Relaxed structures: ScAu3

One point defect at a time was put into ScAu3: Sc vacancy; Sc interstitial; Au interstitial. The perfect cell has 24 atoms. Its lattice was held, and the atoms relaxed.

A neutral Sc vacancy in ScAu3 (P63/mmc), 24-atom cell, relaxed in PBE (VASP):
{"group": "R32", "cell": {"a": 10.35, "c": 14.362}, "sites": [["Au", "9d", 0, 0.8329, 0], ["Au", "9e", 0, 0.5023, 0.5], ["Au", "18f", 0.0006, 0.499, 0.8331], ["Au", "18f", 0.0027, 0.8374, 0.3362], ["Sc", "6c", 0, 0, 0.1683], ["Sc", "9d", 0, 0.3316, 0]]}

A neutral Sc interstitial in ScAu3 (P63/mmc), 24-atom cell, relaxed in PBE (VASP):
25
Lattice="2.9878 5.175 -4.7873 2.9878 -5.175 -4.7873 -5.9755 0 -4.7873" pbc="T T T"
Au -1.419 0.819 -11.033
Au -0.048 -1.996 -10.887
Au 1.562 0.529 -10.915
Au -0.127 1.391 -8.663
Sc 3.221 1.562 -8.735
Au -2.698 -3.842 -8.53
Au -1.257 -1.186 -8.512
Sc -3.238 1.223 -8.533
Au 4.592 -1.09 -8.424
Au 1.559 -0.86 -8.427
Au -1.424 3.908 -8.367
Au -3.952 -1.518 -7.9
Au 1.359 3.599 -7.908
Au 0.303 -2.385 -6.485
Au -1.581 0.752 -6.396
Au 1.736 1.126 -6.399
Au 1.632 -4.765 -6.027
Au -4.362 0.571 -6.031
Sc 3.236 3.373 -5.904
Sc -2.331 -1.902 -5.79
Sc 2.943 -1.572 -5.83
Sc -0.179 3.075 -5.715
Au 0.206 -0.345 -4.695
Sc -2.695 1.081 -3.831
Au -0.026 1.898 -3.176

A neutral Au interstitial in ScAu3 (P63/mmc), 24-atom cell, relaxed in PBE (VASP):
{"group": "R-3", "cell": {"a": 10.35, "c": 14.362}, "sites": [["Au", "3a", 0, 0, 0], ["Au", "18f", 0.0125, 0.8395, 0.4212], ["Au", "18f", 0.0148, 0.1649, 0.2567], ["Au", "18f", 0.0165, 0.213, 0.885], ["Sc", "18f", 0.0178, 0.3741, 0.7338]]}
